Computed properties of LiNbS3 (P4mm)

This crystal was built from KNbO3 (P4mm) by replacing K by Li, then replacing O by S.

Quantum ESPRESSO relaxed the cell in PBEsol, with GBRV 1.5 ultrasoft PBEsol pseudopotentials, cutoffs of 40 Ry for the orbitals and 320 Ry for the density, and Gaussian smearing of 0.1 eV. A copy was also relaxed with r2SCAN+rVV10 (VASP) and PBE (GPAW).

Computing times, on virtual CPUs of a shared server
Method | k-points | One run
PBEsol (Quantum ESPRESSO) | 7×7×7 | 2.7 min on 1 CPU
PBE (GPAW) | 7×7×7 | not given
r2SCAN+rVV10 (VASP) | 7×7×7 | not given
HSE06 (Quantum ESPRESSO) | 4×4×4 | 24 min on 16 CPUs
One run is the wall time to compute the 5-atom cell from scratch, at fixed geometry with those k-points, plus any analysis of its bands, orbitals and charges, which differs between methods.

A machine-learned potential finds that this structure, once disturbed, distorts and gains at least 31 meV per atom. The formation energy's elemental references include the S8 molecule.

Formation energy (eV/atom): PBEsol gives −0.849, r2SCAN+rVV10 gives −1.002, PBE gives −0.878
Volume per atom (Å³): PBEsol gives 24.11, r2SCAN+rVV10 gives 25.22, PBE gives 27.71
Highest TO phonon at Γ (cm⁻¹): PBEsol gives 515

It has no band gap in PBEsol. The machine-learned potential MACE-MPA-0 has no result, as it relaxes the crystal to another structure.

At 0 K, PBEsol finds it unstable, with imaginary vibration at the zone centre (down to 77i cm⁻¹).

data_LiNbS3
_symmetry_space_group_name_H-M 'P4mm'
_symmetry_Int_Tables_number 99
_cell_length_a 4.693
_cell_length_b 4.693
_cell_length_c 5.474
_cell_angle_alpha 90
_cell_angle_beta 90
_cell_angle_gamma 90
loop_
_atom_site_label
_atom_site_fract_x
_atom_site_fract_y
_atom_site_fract_z
S1 0 0.5 0.8873
S2 0 0 0.401
Li1 0.5 0.5 0.7503
Nb1 0 0 0.009

Li has 4 S at 2.46 Å; Nb has 5 S at 2.15 to 2.44 Å.